Tetragonal Ni4Cd3Al from first principles

This crystal was modelled from Pd4Zn3Al (I4/mmm) by replacing Zn by Cd, then replacing Pd by Ni.

How was it computed?
r2SCAN: meta-GGA DFT, gave the structure
HSE06: hybrid DFT, relaxed for itself
PBEsol: plane-wave DFT, relaxed for itself
MACE-MPA-0: machine-learned potential, relaxed for itself

Computing times, on virtual CPUs of a shared AMD EPYC server
Method | k-points | One run
r2SCAN | 8×8×8 | 50 s on 1 CPU
PBEsol | 8×8×8 | 30 s on 1 CPU
r2SCAN+rVV10 | 8×8×8 | 30 s on 1 CPU
HSE06 | 7×7×7 | 31 s on 8 CPUs
MACE-MPA-0 | n/a | under 1 s on 1 CPU
PBEsol+DMFT (w2dynamics) | 8×8×8 | not given
One run is the wall time to compute the 8-atom cell from scratch, at fixed geometry with those k-points, plus any analysis of its bands, orbitals and charges, which differs between methods. DMFT's k-points and times are for primitive cells, which can have fewer atoms, and one run covers its bands and all the iterations of its loop.

r2SCAN: This metal's shear constants change too much with the k-mesh or smearing to give. The properties listed below are for a state with no moment on Ni. HSE06 tends to make a metal's bands too wide and its moments too large, so a GGA is often nearer to measurement. The density of states is a broadened average over interpolated bands, and can be 20% or more from the value at the Fermi level itself.

What does the calculation predict?
Property | r2SCAN | HSE06 | PBEsol | MACE-MPA-0
Formation energy (eV/atom) | −0.072 | −0.118 | −0.112 | −0.088
Volume per atom (Å³) | 13.97 | 14.10 | 13.77 | 14.58
Bulk modulus (GPa) | 138 | 128 | 144 | 117
Density of states at E_F (states/eV per atom) | 0.57 | 0.42 | 0.54 | n/a
Highest phonon at Γ (cm⁻¹) | n/a | 259 | 285 | 246

It has no band gap in r2SCAN, and the states at the Fermi level are mainly Ni d. It has none in HSE06 either. The hybrid HSE12s+SOC in a DFT program has no result, as its relaxation didn't settle in 14 steps. Dynamical mean-field theory (PBEsol+DMFT in w2dynamics; U = 8.5 eV and J = 0.93 eV on Ni d) describes the paramagnet at 600 K. Such results depend on U and J. The paramagnet is a Fermi liquid. It has a mass enhancement of 1.3 and no large unscreened d moment.

What is known of its stability?
At 0 K, PBEsol finds no imaginary vibration at the zone centre.

Where are the atoms?
The crystal is tetragonal (I4/mmm). Its primitive cell in extended XYZ format, in Å:
8
Lattice="-4.185 0 0 0 4.185 0 2.0925 -2.0925 -6.3831" pbc="T T T"
Al -2.093 2.093 0
Cd 0 0 0
Cd -2.093 2.093 -3.184
Cd 0 0 -3.199
Ni -2.093 0 -4.908
Ni 0 2.093 -1.475
Ni 0 2.093 -4.908
Ni -2.093 0 -1.475